Relaxed structures: SrMnNiGe2

The Mn and Ni atoms of SrMnNiGe2 were arranged in different patterns on the sites that they share. All patterns used one cell of 15 atoms with 6 of these sites, and the atoms and the lattice relaxed.

SrMnNiGe2 (F222), I-4m2 order, spin-polarized, relaxed in r2SCAN:
{"group": "F222", "cell": {"a": 5.951, "b": 5.952, "c": 10.606}, "sites": [["Ge", "8g", 0, 0, 0.3688], ["Mn", "4c", 0.25, 0.25, 0.25], ["Ni", "4d", 0.25, 0.25, 0.75], ["Sr", "4a", 0, 0, 0]]}

SrMnNiGe2 (F222), I-4m2 order, spin-polarized, relaxed in PBEsol:
{"group": "F222", "cell": {"a": 5.831, "b": 5.832, "c": 10.487}, "sites": [["Ge", "8g", 0, 0, 0.3669], ["Mn", "4d", 0.25, 0.25, 0.75], ["Ni", "4c", 0.25, 0.25, 0.25], ["Sr", "4a", 0, 0, 0]]}

SrMnNiGe2 (F222), I-4m2 order, spin-polarized, relaxed in r2SCAN+rVV10:
{"group": "F222", "cell": {"a": 5.923, "b": 5.925, "c": 10.547}, "sites": [["Ge", "8g", 0, 0, 0.3697], ["Mn", "4c", 0.25, 0.25, 0.25], ["Ni", "4d", 0.25, 0.25, 0.75], ["Sr", "4a", 0, 0, 0]]}

SrMnNiGe2 (F222), F222 order, spin-polarized, relaxed in PBEsol (doubtful):
{"group": "F222", "cell": {"a": 5.814, "b": 10.517, "c": 17.327}, "sites": [["Ge", "8f", 0, 0.1345, 0.5], ["Ge", "16k", 0.0047, 0.1314, 0.8331], ["Mn", "4c", 0.25, 0.25, 0.25], ["Mn", "8h", 0.25, 0.25, 0.0839], ["Ni", "4d", 0.25, 0.25, 0.75], ["Ni", "8h", 0.25, 0.25, 0.5828], ["Sr", "4a", 0, 0, 0], ["Sr", "8g", 0, 0, 0.3333]]}

SrMnNiGe2 (F222), F222 order, spin-polarized, relaxed in r2SCAN+rVV10:
{"group": "F222", "cell": {"a": 5.917, "b": 10.53, "c": 17.968}, "sites": [["Ge", "8f", 0, 0.1275, 0.5], ["Ge", "16k", 0.0201, 0.1311, 0.8341], ["Mn", "4c", 0.25, 0.25, 0.25], ["Mn", "8h", 0.25, 0.25, 0.0824], ["Ni", "4d", 0.25, 0.25, 0.75], ["Ni", "8h", 0.25, 0.25, 0.5802], ["Sr", "4a", 0, 0, 0], ["Sr", "8g", 0, 0, 0.3338]]}

SrMnNiGe2 (C2), spin-polarized, relaxed in r2SCAN+rVV10:
{"group": "C2", "cell": {"a": 5.984, "b": 17.78, "c": 6.083, "beta": 119.19}, "sites": [["Ge", "4c", 0.1221, 0.1734, 0.2513], ["Ge", "4c", 0.1319, 0.4974, 0.2495], ["Ge", "4c", 0.1344, 0.8293, 0.292], ["Mn", "2b", 0, 0.0844, 0.5], ["Mn", "2b", 0, 0.4168, 0.5], ["Mn", "2b", 0, 0.5865, 0.5], ["Ni", "2b", 0, 0.2488, 0.5], ["Ni", "2b", 0, 0.7445, 0.5], ["Ni", "2b", 0, 0.919, 0.5], ["Sr", "2a", 0, 0.333, 0], ["Sr", "2a", 0, 0.6703, 0], ["Sr", "2a", 0, 0.9966, 0]]}
